Relaxed structures: ZrMoCN

In ZrMoCN, one Zr atom in 9 (3-fold site) was replaced by Nb or Sn. All runs used one cell of 36 atoms, in which the atoms and the lattice relaxed.

ZrMoCN (P3), relaxed in r2SCAN (VASP):
{"group": "P3", "cell": {"a": 5.349, "c": 5.905}, "sites": [["C", "3d", 0.4269, 0.0174, 0], ["Mo", "1a", 0, 0, 0.5005], ["Mo", "1c", "2/3", "1/3", 0.2403], ["Mo", "1c", "2/3", "1/3", 0.7593], ["N", "3d", 0.3803, 0.018, 0.4999], ["Zr", "1a", 0, 0, 0.0003], ["Zr", "1b", "1/3", "2/3", 0.2521], ["Zr", "1b", "1/3", "2/3", 0.7478]]}

ZrMoCN (P3), relaxed in PBEsol (VASP):
{"group": "P3", "cell": {"a": 5.301, "c": 5.869}, "sites": [["C", "3d", 0.4296, 0.4121, 0], ["Mo", "1a", 0, 0, 0.4997], ["Mo", "1c", "2/3", "1/3", 0.2435], ["Mo", "1c", "2/3", "1/3", 0.7567], ["N", "3d", 0.3826, 0.3633, 0.5001], ["Zr", "1a", 0, 0, 0.9997], ["Zr", "1b", "1/3", "2/3", 0.2529], ["Zr", "1b", "1/3", "2/3", 0.7472]]}

Nb substituting for Zr (3-fold site) in ZrMoCN (P3), 1 in 9, relaxed in r2SCAN (VASP):
{"group": "R3", "cell": {"a": 9.243, "c": 17.673}, "sites": [["C", "9b", 0.1842, 0.7948, 0.3332], ["C", "9b", 0.187, 0.7957, 0.0001], ["C", "9b", 0.1933, 0.791, 0.6666], ["Mo", "3a", 0, 0, 0.1638], ["Mo", "3a", 0, 0, 0.5014], ["Mo", "3a", 0, 0, 0.835], ["Mo", "9b", 0.0003, 0.6682, 0.0803], ["Mo", "9b", 0.0005, 0.6684, 0.9196], ["N", "9b", 0.2001, 0.7817, 0.1669], ["N", "9b", 0.2002, 0.7815, 0.4996], ["N", "9b", 0.2005, 0.7815, 0.8334], ["Nb", "3a", 0, 0, 0.0002], ["Zr", "3a", 0, 0, 0.3341], ["Zr", "3a", 0, 0, 0.6663], ["Zr", "9b", 0.0011, 0.3338, 0.7506], ["Zr", "9b", 0.0015, 0.334, 0.5826]]}

Nb substituting for Zr (3-fold site) in ZrMoCN (P3), 1 in 9, relaxed in PBEsol (VASP):
{"group": "R3", "cell": {"a": 9.165, "c": 17.559}, "sites": [["C", "9b", 0.1836, 0.7958, 0.3332], ["C", "9b", 0.186, 0.7965, 0.0001], ["C", "9b", 0.1924, 0.7916, 0.6666], ["Mo", "3a", 0, 0, 0.164], ["Mo", "3a", 0, 0, 0.5011], ["Mo", "3a", 0, 0, 0.8349], ["Mo", "9b", 0.0003, 0.6682, 0.0812], ["Mo", "9b", 0.0005, 0.6684, 0.9187], ["N", "9b", 0.1989, 0.7815, 0.1669], ["N", "9b", 0.1991, 0.7814, 0.4996], ["N", "9b", 0.1994, 0.7815, 0.8334], ["Nb", "3a", 0, 0, 0.0002], ["Zr", "3a", 0, 0, 0.3341], ["Zr", "3a", 0, 0, 0.6663], ["Zr", "9b", 0.0009, 0.3336, 0.7509], ["Zr", "9b", 0.0012, 0.3338, 0.5824]]}

Sn substituting for Zr (3-fold site) in ZrMoCN (P3), 1 in 9, relaxed in r2SCAN (VASP):
{"group": "R3", "cell": {"a": 9.285, "c": 17.707}, "sites": [["C", "9b", 0.1857, 0.7954, 0.0001], ["C", "9b", 0.1876, 0.7945, 0.6664], ["C", "9b", 0.1876, 0.7959, 0.3333], ["Mo", "3a", 0, 0, 0.1715], ["Mo", "3a", 0, 0, 0.5], ["Mo", "3a", 0, 0, 0.8286], ["Mo", "9b", 0.0015, 0.664, 0.0803], ["Mo", "9b", 0.0024, 0.6642, 0.9196], ["N", "9b", 0.1999, 0.78, 0.8336], ["N", "9b", 0.2012, 0.7822, 0.1663], ["N", "9b", 0.2013, 0.7807, 0.5002], ["Sn", "3a", 0, 0, 0.001], ["Zr", "3a", 0, 0, 0.3323], ["Zr", "3a", 0, 0, 0.6675], ["Zr", "9b", 0.0004, 0.3322, 0.7507], ["Zr", "9b", 0.0014, 0.3335, 0.2493]]}

Sn substituting for Zr (3-fold site) in ZrMoCN (P3), 1 in 9, relaxed in PBEsol (VASP):
{"group": "R3", "cell": {"a": 9.206, "c": 17.588}, "sites": [["C", "9b", 0.1852, 0.7958, 0.0001], ["C", "9b", 0.1858, 0.7956, 0.6664], ["C", "9b", 0.1862, 0.7966, 0.3333], ["Mo", "3a", 0, 0, 0.1702], ["Mo", "3a", 0, 0, 0.5002], ["Mo", "3a", 0, 0, 0.8295], ["Mo", "9b", 0.0012, 0.6642, 0.0815], ["Mo", "9b", 0.002, 0.6646, 0.9185], ["N", "9b", 0.1987, 0.78, 0.8333], ["N", "9b", 0.1997, 0.7808, 0.5002], ["N", "9b", 0.2002, 0.7821, 0.1665], ["Sn", "3a", 0, 0, 0.0005], ["Zr", "3a", 0, 0, 0.3327], ["Zr", "3a", 0, 0, 0.6673], ["Zr", "9b", 0.0005, 0.3328, 0.751], ["Zr", "9b", 0.0006, 0.3334, 0.2491]]}
